Relaxed structures: Ge4N4OS

A uniaxial stress strained Ge4N4OS along [010]. Positive strain is tensile. Indices refer to the conventional cell of the ordered crystal (Cm). The atoms and the rest of the lattice relaxed, so that the only stress is the imposed one.

Ge4N4OS (Cm), -2% uniaxial strain along [010], relaxed in LDA (VASP):
{"group": "Cm", "cell": {"a": 5.737, "b": 9.645, "c": 5.084, "beta": 90.7}, "sites": [["Ge", "4b", 0.165, 0.1699, 0.7211], ["Ge", "4b", 0.3557, 0.3153, 0.2179], ["N", "4b", 0.1477, 0.1911, 0.3664], ["N", "4b", 0.3932, 0.2757, 0.8718], ["O", "2a", 0.2152, 0, 0.8289], ["S", "2a", 0.1617, 0.5, 0.3313]]}

Ge4N4OS (Cm), -1% uniaxial strain along [010], relaxed in LDA (VASP):
{"group": "Cm", "cell": {"a": 5.721, "b": 9.743, "c": 5.079, "beta": 90.72}, "sites": [["Ge", "4b", 0.1657, 0.1694, 0.7215], ["Ge", "4b", 0.3552, 0.3157, 0.2181], ["N", "4b", 0.1478, 0.1922, 0.3668], ["N", "4b", 0.3941, 0.2746, 0.8725], ["O", "2a", 0.2117, 0, 0.8268], ["S", "2a", 0.1627, 0.5, 0.33]]}

Ge4N4OS (Cm), +1% uniaxial strain along [010], relaxed in LDA (VASP):
{"group": "Cm", "cell": {"a": 5.689, "b": 9.94, "c": 5.067, "beta": 90.76}, "sites": [["Ge", "4b", 0.1462, 0.1837, 0.7814], ["Ge", "4b", 0.3326, 0.3316, 0.2776], ["N", "4b", 0.1045, 0.2266, 0.1264], ["N", "4b", 0.3519, 0.3059, 0.6323], ["O", "2a", 0.2938, 0.5, 0.1782], ["S", "2a", 0.3357, 0, 0.672]]}

Ge4N4OS (Cm), +2% uniaxial strain along [010], relaxed in LDA (VASP):
{"group": "Cm", "cell": {"a": 5.671, "b": 10.039, "c": 5.061, "beta": 90.78}, "sites": [["Ge", "4b", 0.147, 0.1833, 0.781], ["Ge", "4b", 0.3317, 0.3321, 0.2771], ["N", "4b", 0.1039, 0.2269, 0.1259], ["N", "4b", 0.3519, 0.3051, 0.6318], ["O", "2a", 0.2958, 0.5, 0.1808], ["S", "2a", 0.3351, 0, 0.673]]}

Ge4N4OS (Cm), +2% uniaxial strain along [010], other dimensions held, relaxed in LDA (VASP):
{"group": "Cm", "cell": {"a": 5.707, "b": 10.039, "c": 5.07, "beta": 90.84}, "sites": [["Ge", "4b", 0.1458, 0.1841, 0.7811], ["Ge", "4b", 0.3329, 0.3316, 0.277], ["N", "4b", 0.1032, 0.2283, 0.1254], ["N", "4b", 0.3525, 0.3041, 0.6312], ["O", "2a", 0.2997, 0.5, 0.182], ["S", "2a", 0.3313, 0, 0.6741]]}
